Relaxed structures: ScBiFe2O6

In ScBiFe2O6, every Sc atom was replaced by Al, Ti or La. Each began in the structure of ScBiFe2O6, and the atoms and the lattice relaxed within its symmetry.

AlBiFe2O6 (R3), held on the lattice of ScBiFe2O6, spin-polarized, relaxed in PBEsol (VASP):
{"group": "R3", "cell": {"a": 5.276, "c": 13.6}, "sites": [["Al", "3a", 0, 0, 0.9798], ["Bi", "3a", 0, 0, 0.5102], ["Fe", "3a", 0, 0, 0.2933], ["Fe", "3a", 0, 0, 0.7704], ["O", "9b", 0.002, 0.3181, 0.3745], ["O", "9b", 0.0161, 0.5912, 0.5562]]}
